Relaxed structures: LiAg4F5

In LiAg4F5, every F atom was replaced by H, Cl or Br. Each began in the structure of LiAg4F5, and the atoms and the lattice relaxed within its symmetry.

LiAg4F5 (I4/m), relaxed in r2SCAN+D3(BJ)-ATM (our DFT code):
{"group": "I4/m", "cell": {"a": 7.41, "c": 4.54}, "sites": [["Ag", "8h", 0.0445, 0.3192, 0.5], ["F", "2b", 0, 0, 0.5], ["F", "8h", 0.1392, 0.2262, 0], ["Li", "2a", 0, 0, 0]]}

LiAg4F5 (I4/m), relaxed in r2SCANh (our DFT code):
{"group": "I4/m", "cell": {"a": 7.397, "c": 4.704}, "sites": [["Ag", "8h", 0.0615, 0.3194, 0.5], ["F", "2b", 0, 0, 0.5], ["F", "8h", 0.12, 0.2391, 0], ["Li", "2a", 0, 0, 0]]}

LiAg4F5 (I4/m), relaxed in HSE06 (our DFT code) (doubtful: this method may have relaxed the cell to another structure than the given one):
{"group": "I4/m", "cell": {"a": 7.631, "c": 4.846}, "sites": [["Ag", "8h", 0.0956, 0.3005, 0.5], ["F", "2b", 0, 0, 0.5], ["F", "8h", 0.0724, 0.2545, 0], ["Li", "2a", 0, 0, 0]]}

LiAg4F5 (I4/m), relaxed in vdW-DF-cx (SIESTA):
{"group": "I4/m", "cell": {"a": 7.48, "c": 4.456}, "sites": [["Ag", "8h", 0.0413, 0.3189, 0.5], ["F", "2b", 0, 0, 0.5], ["F", "8h", 0.1435, 0.2236, 0], ["Li", "2a", 0, 0, 0]]}

LiAg4H5 (I4/m), relaxed in PBEsol (our DFT code):
{"group": "I4/m", "cell": {"a": 7.534, "c": 3.633}, "sites": [["Ag", "8h", 0.0178, 0.2869, 0.5], ["H", "2b", 0, 0, 0.5], ["H", "8h", 0.0659, 0.7308, 0], ["Li", "2a", 0, 0, 0]]}

LiAg4H5 (I4/m), relaxed in HSE06 (our DFT code):
{"group": "I4/m", "cell": {"a": 7.91, "c": 3.554}, "sites": [["Ag", "8h", 0.0262, 0.2886, 0.5], ["H", "2b", 0, 0, 0.5], ["H", "8h", 0.0703, 0.7316, 0], ["Li", "2a", 0, 0, 0]]}

LiAg4Cl5 (I4/m), relaxed in PBEsol (our DFT code):
{"group": "I4/m", "cell": {"a": 8.549, "c": 5.382}, "sites": [["Ag", "8h", 0.098, 0.2983, 0.5], ["Cl", "2b", 0, 0, 0.5], ["Cl", "8h", 0.09, 0.2893, 0], ["Li", "2a", 0, 0, 0]]}

LiAg4Cl5 (I4/m), relaxed in HSE06 (our DFT code):
{"group": "I4/m", "cell": {"a": 8.761, "c": 5.521}, "sites": [["Ag", "8h", 0.0971, 0.2984, 0.5], ["Cl", "2b", 0, 0, 0.5], ["Cl", "8h", 0.087, 0.2856, 0], ["Li", "2a", 0, 0, 0]]}

LiAg4Br5 (I4/m), relaxed in PBEsol (our DFT code):
{"group": "I4/m", "cell": {"a": 8.929, "c": 5.638}, "sites": [["Ag", "8h", 0.0994, 0.2988, 0.5], ["Br", "2b", 0, 0, 0.5], ["Br", "8h", 0.0948, 0.2947, 0], ["Li", "2a", 0, 0, 0]]}

LiAg4Br5 (I4/m), relaxed in r2SCAN+D3(BJ)-ATM (our DFT code):
{"group": "I4/m", "cell": {"a": 9.032, "c": 5.706}, "sites": [["Ag", "8h", 0.0972, 0.2998, 0.5], ["Br", "2b", 0, 0, 0.5], ["Br", "8h", 0.0935, 0.2912, 0], ["Li", "2a", 0, 0, 0]]}

LiAg4Br5 (I4/m), relaxed in r2SCANh (our DFT code):
{"group": "I4/m", "cell": {"a": 9.089, "c": 5.744}, "sites": [["Ag", "8h", 0.0973, 0.2998, 0.5], ["Br", "2b", 0, 0, 0.5], ["Br", "8h", 0.0936, 0.2916, 0], ["Li", "2a", 0, 0, 0]]}

LiAg4Br5 (I4/m), relaxed in HSE06 (our DFT code):
{"group": "I4/m", "cell": {"a": 9.145, "c": 5.776}, "sites": [["Ag", "8h", 0.0977, 0.2993, 0.5], ["Br", "2b", 0, 0, 0.5], ["Br", "8h", 0.0921, 0.291, 0], ["Li", "2a", 0, 0, 0]]}

LiAg4Br5 (I4/m), relaxed in vdW-DF-cx (SIESTA):
{"group": "I4/m", "cell": {"a": 8.948, "c": 5.62}, "sites": [["Ag", "8h", 0.0836, 0.3171, 0.5], ["Br", "2b", 0, 0, 0.5], ["Br", "8h", 0.1068, 0.2817, 0], ["Li", "2a", 0, 0, 0]]}

LiAg4H5 (I4/m), held on the lattice of LiAg4F5, relaxed in r2SCAN (our DFT code):
{"group": "I4/m", "cell": {"a": 7.423, "c": 4.597}, "sites": [["Ag", "8h", 0.0245, 0.707, 0.5], ["H", "2b", 0, 0, 0.5], ["H", "8h", 0.0454, 0.2889, 0], ["Li", "2a", 0, 0, 0]]}

LiAg4H5 (I4/m), held on the lattice of LiAg4F5, relaxed in PBEsol (our DFT code):
{"group": "I4/m", "cell": {"a": 7.396, "c": 4.529}, "sites": [["Ag", "8h", 0.0129, 0.7039, 0.5], ["H", "2b", 0, 0, 0.5], ["H", "8h", 0.0338, 0.3008, 0], ["Li", "2a", 0, 0, 0]]}

LiAg4H5 (I4/m), held on the lattice of LiAg4F5, relaxed in HSE06 (our DFT code) (doubtful: this method may have relaxed the cell to another structure than the given one):
{"group": "I4/m", "cell": {"a": 7.628, "c": 4.849}, "sites": [["Ag", "8h", 0.0269, 0.7049, 0.5], ["H", "2b", 0, 0, 0.5], ["H", "8h", 0.0476, 0.2926, 0], ["Li", "2a", 0, 0, 0]]}
